Relaxed structures: WFeIrRh

In WFeIrRh, every Fe atom was replaced by Mn, Co, Ni or Cu. Each began in the structure of WFeIrRh, and the atoms and the lattice relaxed within its symmetry.

WFeIrRh (I-4m2), spin-polarized, relaxed in PBEsol:
{"group": "I-4m2", "cell": {"a": 3.817, "c": 7.449}, "sites": [["Fe", "2b", 0, 0, 0.5], ["Ir", "2c", 0, 0.5, 0.25], ["Rh", "2d", 0, 0.5, 0.75], ["W", "2a", 0, 0, 0]]}

WFeIrRh (I-4m2), spin-polarized, relaxed in HSE06:
{"group": "I-4m2", "cell": {"a": 3.892, "c": 7.385}, "sites": [["Fe", "2b", 0, 0, 0.5], ["Ir", "2c", 0, 0.5, 0.25], ["Rh", "2d", 0, 0.5, 0.75], ["W", "2a", 0, 0, 0]]}

WMnIrRh (I-4m2), spin-polarized, not the ground state, relaxed in PBEsol:
{"group": "I-4m2", "cell": {"a": 3.803, "c": 7.495}, "sites": [["Ir", "2c", 0, 0.5, 0.25], ["Mn", "2b", 0, 0, 0.5], ["Rh", "2d", 0, 0.5, 0.75], ["W", "2a", 0, 0, 0]]}

WCoIrRh (I-4m2), spin-polarized, relaxed in PBEsol:
{"group": "I-4m2", "cell": {"a": 3.794, "c": 7.439}, "sites": [["Co", "2b", 0, 0, 0.5], ["Ir", "2c", 0, 0.5, 0.25], ["Rh", "2d", 0, 0.5, 0.75], ["W", "2a", 0, 0, 0]]}

WNiIrRh (I-4m2), relaxed in PBEsol:
{"group": "I-4m2", "cell": {"a": 3.816, "c": 7.354}, "sites": [["Ir", "2c", 0, 0.5, 0.25], ["Ni", "2b", 0, 0, 0.5], ["Rh", "2d", 0, 0.5, 0.75], ["W", "2a", 0, 0, 0]]}

WCuIrRh (I-4m2), relaxed in PBEsol:
{"group": "I-4m2", "cell": {"a": 3.872, "c": 7.275}, "sites": [["Cu", "2b", 0, 0, 0.5], ["Ir", "2c", 0, 0.5, 0.25], ["Rh", "2d", 0, 0.5, 0.75], ["W", "2a", 0, 0, 0]]}

WCuIrRh (I-4m2), relaxed in HSE06:
{"group": "I-4m2", "cell": {"a": 3.909, "c": 7.174}, "sites": [["Cu", "2b", 0, 0, 0.5], ["Ir", "2c", 0, 0.5, 0.25], ["Rh", "2d", 0, 0.5, 0.75], ["W", "2a", 0, 0, 0]]}
